Relaxed structures: LaCuGa3

In LaCuGa3, every Cu atom was replaced by Li, Pd, Ag or Au. Each began in the structure of LaCuGa3, and the atoms and the lattice relaxed within its symmetry.

LaCuGa3 (I-4m2), relaxed in LDA (VASP):
{"group": "I-4m2", "cell": {"a": 4.168, "c": 10.352}, "sites": [["Cu", "2c", 0, 0.5, 0.25], ["Ga", "2d", 0, 0.5, 0.75], ["Ga", "4e", 0, 0, 0.3806], ["La", "2a", 0, 0, 0]]}

LaPdGa3 (I-4m2), relaxed in LDA (VASP):
{"group": "I-4m2", "cell": {"a": 4.229, "c": 10.422}, "sites": [["Ga", "2d", 0, 0.5, 0.75], ["Ga", "4e", 0, 0, 0.3818], ["La", "2a", 0, 0, 0], ["Pd", "2c", 0, 0.5, 0.25]]}

LaLiGa3 (I-4m2), held on the lattice of LaCuGa3, relaxed in LDA (VASP):
{"group": "I-4m2", "cell": {"a": 4.168, "c": 10.352}, "sites": [["Ga", "2d", 0, 0.5, 0.75], ["Ga", "4e", 0, 0, 0.383], ["La", "2a", 0, 0, 0], ["Li", "2c", 0, 0.5, 0.25]]}
